Cu5Zn2Al (I4/mmm)

The starting structure is a calculated one from the Alexandria database (agm005842303).

The geometry is from r2SCAN (our DFT code, 500 eV cutoff) under symmetry constraints. Values from the hybrid HSE06 (our DFT code), PBEsol (our DFT code) and the machine-learned potential MACE-MPA-0 follow a separate relaxation.

Computing times, on virtual CPUs of a shared AMD EPYC server
Method | k-points | One run
r2SCAN (our DFT code) | 10×10×10 | 73 s on 1 CPU
PBEsol (our DFT code) | 10×10×10 | 50 s on 1 CPU
r2SCAN+SOC (our DFT code) | 10×10×10 | 1.9 min on 2 CPUs
HSE06 (our DFT code) | 8×8×8 | 61 s on 8 CPUs
MACE-MPA-0 | n/a | under 1 s on 1 CPU
One run is the wall time to compute the 8-atom cell from scratch, at fixed geometry with those k-points, plus any analysis of its bands, orbitals and charges, which differs between methods.

HSE06 tends to make a metal's bands too wide and its moments too large, so a GGA is often nearer to measurement. The density of states is a broadened average over interpolated bands, and can be 20% or more from the value at the Fermi level itself.

{"space_group": "I4/mmm (No. 139)", "abc_angstrom": [3.735, 3.735, 14.054], "angles": [90, 90, 90], "sites": [["Al", "2b", 0, 0, 0.5], ["Cu", "2a", 0, 0, 0], ["Cu", "8g", 0, 0.5, 0.1239], ["Zn", "4e", 0, 0, 0.2485]]}

At 0 K, PBEsol finds no imaginary vibration at the zone centre.

Property | r2SCAN | HSE06 | PBEsol | MACE-MPA-0
Formation energy (eV/atom) | −0.146 | −0.147 | −0.147 | −0.136
Volume per atom (Å³) | 12.25 | 12.75 | 12.13 | 12.75
Bulk modulus (GPa) | 142 | n/a | 144 | 118
Density of states at E_F (states/eV per atom) | 0.26 | 0.22 | 0.27 | n/a
Shear modulus (GPa) | 48 | n/a | n/a | 40
Debye temperature from elasticity (K) | 354 | n/a | n/a | 324
Highest phonon at Γ (cm⁻¹) | n/a | 279 | 301 | 276

It has no band gap in r2SCAN. It has none in HSE06 either. TM in the program VASP has no result, as its relaxation didn't settle in 14 steps.